Relaxed structures: LaRh3Ga2

The amount of Hg in LaRh3Ga2 was varied, by putting it in place of one Ga atom in cells of 54, 36 and 18 atoms. In each cell the atoms and the lattice relaxed.

LaRh3Ga2 (P6/mmm), relaxed in LDA (VASP):
{"group": "P6/mmm", "cell": {"a": 5.535, "c": 3.789}, "sites": [["Ga", "2c", "1/3", "2/3", 0], ["La", "1a", 0, 0, 0], ["Rh", "3g", 0, 0.5, 0.5]]}

LaRh3Ga2 (P6/mmm), relaxed in SG4 (VASP):
{"group": "P6/mmm", "cell": {"a": 5.567, "c": 3.828}, "sites": [["Ga", "2c", "1/3", "2/3", 0], ["La", "1a", 0, 0, 0], ["Rh", "3g", 0, 0.5, 0.5]]}

Hg substituting for Ga in LaRh3Ga2 (P6/mmm), 5.56% Hg, relaxed in r2SCAN (our DFT code):
{"group": "P-62m", "cell": {"a": 9.762, "c": 11.531}, "sites": [["Ga", "2c", "1/3", "2/3", 0], ["Ga", "2e", 0, 0, 0.3402], ["Ga", "3f", 0, 0.3252, 0], ["Ga", "4h", "1/3", "2/3", 0.331], ["Ga", "6i", 0, 0.3418, 0.3354], ["Hg", "1a", 0, 0, 0], ["La", "3f", 0, 0.6591, 0], ["La", "6i", 0, 0.671, 0.3337], ["Rh", "3g", 0, 0.1703, 0.5], ["Rh", "6i", 0, 0.1702, 0.1802], ["Rh", "6k", 0.1672, 0.5042, 0.5], ["Rh", "12l", 0.1654, 0.5006, 0.1648]]}

Hg substituting for Ga in LaRh3Ga2 (P6/mmm), 5.56% Hg, relaxed in PBEsol (our DFT code):
{"group": "P-62m", "cell": {"a": 9.661, "c": 11.534}, "sites": [["Ga", "2c", "1/3", "2/3", 0], ["Ga", "2e", 0, 0, 0.34], ["Ga", "3f", 0, 0.6752, 0], ["Ga", "4h", "1/3", "2/3", 0.3311], ["Ga", "6i", 0, 0.6584, 0.3353], ["Hg", "1a", 0, 0, 0], ["La", "3f", 0, 0.3407, 0], ["La", "6i", 0, 0.3291, 0.3336], ["Rh", "3g", 0, 0.8298, 0.5], ["Rh", "6i", 0, 0.8303, 0.1796], ["Rh", "6k", 0.1671, 0.6631, 0.5], ["Rh", "12l", 0.1654, 0.6649, 0.1649]]}

Hg substituting for Ga in LaRh3Ga2 (P6/mmm), 5.56% Hg, relaxed in SG4 (VASP):
{"group": "P-62m", "cell": {"a": 9.649, "c": 11.56}, "sites": [["Ga", "2c", "1/3", "2/3", 0], ["Ga", "2e", 0, 0, 0.3401], ["Ga", "3f", 0, 0.6753, 0], ["Ga", "4h", "1/3", "2/3", 0.3311], ["Ga", "6i", 0, 0.6583, 0.3353], ["Hg", "1a", 0, 0, 0], ["La", "3f", 0, 0.3405, 0], ["La", "6i", 0, 0.3292, 0.3337], ["Rh", "3g", 0, 0.8297, 0.5], ["Rh", "6i", 0, 0.8303, 0.1797], ["Rh", "6k", 0.1672, 0.6631, 0.5], ["Rh", "12l", 0.1655, 0.6651, 0.1649]]}

Hg substituting for Ga in LaRh3Ga2 (P6/mmm), 5.56% Hg, relaxed in HSE06 (our DFT code):
{"group": "P-62m", "cell": {"a": 9.775, "c": 11.451}, "sites": [["Ga", "2c", "1/3", "2/3", 0], ["Ga", "2e", 0, 0, 0.341], ["Ga", "3f", 0, 0.6764, 0], ["Ga", "4h", "1/3", "2/3", 0.3308], ["Ga", "6i", 0, 0.6575, 0.3355], ["Hg", "1a", 0, 0, 0], ["La", "3f", 0, 0.3424, 0], ["La", "6i", 0, 0.3287, 0.3337], ["Rh", "3g", 0, 0.8293, 0.5], ["Rh", "6i", 0, 0.8301, 0.1812], ["Rh", "6k", 0.1672, 0.6627, 0.5], ["Rh", "12l", 0.1653, 0.665, 0.1645]]}

Hg substituting for Ga in LaRh3Ga2 (P6/mmm), 8.33% Hg, relaxed in r2SCAN (our DFT code):
{"group": "R32", "cell": {"a": 9.778, "c": 23.095}, "sites": [["Ga", "3b", 0, 0, 0.5], ["Ga", "6c", 0, 0, 0.1702], ["Ga", "6c", 0, 0, 0.3318], ["Ga", "9d", 0, 0.6755, 0], ["Ga", "9e", 0, 0.6771, 0.5], ["Hg", "3a", 0, 0, 0], ["La", "9d", 0, 0.341, 0], ["La", "9e", 0, 0.3393, 0.5], ["Rh", "18f", 0.0002, 0.8349, 0.4148], ["Rh", "18f", 0.0023, 0.832, 0.2508], ["Rh", "18f", 0.0025, 0.8321, 0.0896]]}

Hg substituting for Ga in LaRh3Ga2 (P6/mmm), 8.33% Hg, relaxed in PBEsol (our DFT code):
{"group": "R32", "cell": {"a": 9.672, "c": 23.119}, "sites": [["Ga", "3a", 0, 0, 0], ["Ga", "6c", 0, 0, 0.1681], ["Ga", "6c", 0, 0, 0.3299], ["Ga", "9d", 0, 0.6766, 0], ["Ga", "9e", 0, 0.6758, 0.5], ["Hg", "3b", 0, 0, 0.5], ["La", "9d", 0, 0.339, 0], ["La", "9e", 0, 0.3407, 0.5], ["Rh", "18f", 0.0001, 0.8347, 0.9149], ["Rh", "18f", 0.0021, 0.832, 0.7508], ["Rh", "18f", 0.0022, 0.8324, 0.5893]]}

Hg substituting for Ga in LaRh3Ga2 (P6/mmm), 8.33% Hg, relaxed in SG4 (VASP):
{"group": "R32", "cell": {"a": 9.659, "c": 23.177}, "sites": [["Ga", "3a", 0, 0, 0], ["Ga", "6c", 0, 0, 0.1681], ["Ga", "6c", 0, 0, 0.3299], ["Ga", "9d", 0, 0.6767, 0], ["Ga", "9e", 0, 0.6758, 0.5], ["Hg", "3b", 0, 0, 0.5], ["La", "9d", 0, 0.3389, 0], ["La", "9e", 0, 0.3406, 0.5], ["Rh", "18f", 0, 0.8347, 0.9149], ["Rh", "18f", 0.002, 0.8319, 0.7508], ["Rh", "18f", 0.0022, 0.8324, 0.5894]]}

Hg substituting for Ga in LaRh3Ga2 (P6/mmm), 8.33% Hg, relaxed in HSE06 (our DFT code):
{"group": "R32", "cell": {"a": 9.809, "c": 22.862}, "sites": [["Ga", "3b", 0, 0, 0.5], ["Ga", "6c", 0, 0, 0.1706], ["Ga", "6c", 0, 0, 0.3313], ["Ga", "9d", 0, 0.6776, 0], ["Ga", "9e", 0, 0.6788, 0.5], ["Hg", "3a", 0, 0, 0], ["La", "9d", 0, 0.3423, 0], ["La", "9e", 0, 0.3401, 0.5], ["Rh", "18f", 0.0004, 0.8353, 0.5856], ["Rh", "18f", 0.0021, 0.8312, 0.2507], ["Rh", "18f", 0.0031, 0.8326, 0.0903]]}

Hg substituting for Ga in LaRh3Ga2 (P6/mmm), 16.7% Hg, relaxed in r2SCAN (our DFT code):
{"group": "R32", "cell": {"a": 9.807, "c": 11.62}, "sites": [["Ga", "6c", 0, 0, 0.3436], ["Ga", "9d", 0, 0.6855, 0], ["Hg", "3a", 0, 0, 0], ["La", "9d", 0, 0.3475, 0], ["Rh", "9e", 0, 0.8281, 0.5], ["Rh", "18f", 0.0026, 0.8335, 0.8172]]}

Hg substituting for Ga in LaRh3Ga2 (P6/mmm), 16.7% Hg, relaxed in PBEsol (our DFT code):
{"group": "R32", "cell": {"a": 9.695, "c": 11.636}, "sites": [["Ga", "6c", 0, 0, 0.343], ["Ga", "9d", 0, 0.6849, 0], ["Hg", "3a", 0, 0, 0], ["La", "9d", 0, 0.3465, 0], ["Rh", "9e", 0, 0.8284, 0.5], ["Rh", "18f", 0.0025, 0.8337, 0.8182]]}

Hg substituting for Ga in LaRh3Ga2 (P6/mmm), 16.7% Hg, relaxed in LDA (VASP):
{"group": "R32", "cell": {"a": 9.625, "c": 11.556}, "sites": [["Ga", "6c", 0, 0, 0.3435], ["Ga", "9d", 0, 0.6863, 0], ["Hg", "3a", 0, 0, 0], ["La", "9d", 0, 0.3473, 0], ["Rh", "9e", 0, 0.8279, 0.5], ["Rh", "18f", 0.0028, 0.8338, 0.8174]]}

Hg substituting for Ga in LaRh3Ga2 (P6/mmm), 16.7% Hg, relaxed in SG4 (VASP):
{"group": "R32", "cell": {"a": 9.681, "c": 11.67}, "sites": [["Ga", "6c", 0, 0, 0.3429], ["Ga", "9d", 0, 0.685, 0], ["Hg", "3a", 0, 0, 0], ["La", "9d", 0, 0.3463, 0], ["Rh", "9e", 0, 0.8284, 0.5], ["Rh", "18f", 0.0027, 0.8337, 0.8182]]}

Hg substituting for Ga in LaRh3Ga2 (P6/mmm), 16.7% Hg, relaxed in HSE06 (our DFT code):
{"group": "R32", "cell": {"a": 9.847, "c": 11.482}, "sites": [["Ga", "6c", 0, 0, 0.3456], ["Ga", "9d", 0, 0.6896, 0], ["Hg", "3a", 0, 0, 0], ["La", "9d", 0, 0.3503, 0], ["Rh", "9e", 0, 0.8265, 0.5], ["Rh", "18f", 0.0038, 0.8345, 0.8149]]}
